Crystal record: Ge3In2O6 (I4/mmm)

Ge3In2O6 was derived from Pb3In2O6 (I4/mmm; itself made from Ba3In2O6 by substitution) by replacing Pb by Ge.

How was it computed?
Structure relaxed by r2SCAN in a DFT program. Also run on that structure: the hybrid HSE06. Relaxed separately: PBEsol.

Computing times, on virtual CPUs of a shared Intel Xeon (Granite Rapids) server
Method | k-points | One run
r2SCAN | 6×6×6 | 36 s on 1 CPU
PBEsol | 6×6×6 | 17 s on 1 CPU
r2SCAN (second run) | 6×6×6 | 51 s on 1 CPU
HSE06 | 3×3×3 | 93 s on 2 CPUs
One run is the wall time to compute the 11-atom cell from scratch, at fixed geometry with those k-points, plus any analysis of its bands, orbitals and charges, which differs between methods.

A machine-learned potential finds that this structure, once disturbed, distorts and gains at least 266 meV per atom. The HSE06 k-mesh misses a band edge, which was reached by a step of 0.60 eV along the r2SCAN bands. In r2SCAN, the conduction edge lies off the points of symmetry and was only roughly located, which at times puts the electron mass 10% or more off.

Where are the atoms?
The crystal is tetragonal (I4/mmm). Its primitive cell in fractional coordinates:
a, b, c = 4.092, 4.092, 9.888 Å; α, β, γ = 101.94°, 78.06°, 90°
O 0.7863 0.2137 0.4273
O 0.2137 0.7863 0.5727
O 0.4222 0.0778 0.1557
O 0.9222 0.5778 0.1557
O 0.5778 0.9222 0.8443
O 0.0778 0.4222 0.8443
In 0.9005 0.0995 0.199
In 0.0995 0.9005 0.801
Ge 0.6932 0.3068 0.6136
Ge 0.3068 0.6932 0.3864
Ge 0.5 0.5 0

What does the calculation predict?
Property | Method and value
Band gap (eV) | r2SCAN gives 1.06, HSE06 gives 1.73, PBEsol gives 0.76
Formation energy (eV/atom) | r2SCAN gives −0.940, PBEsol gives −0.921
Volume per atom (Å³) | r2SCAN gives 14.39, PBEsol gives 14.16
Harmonic-mean electron mass (m_e) | r2SCAN gives 0.720, PBEsol gives 0.520

In r2SCAN the gap is nearly direct. The machine-learned potential SevenNet-l3i5 has no result, as it relaxes the crystal to another structure.

What is known of its stability?
At 0 K, PBEsol finds it unstable, with imaginary vibration at the zone centre (down to 184i cm⁻¹).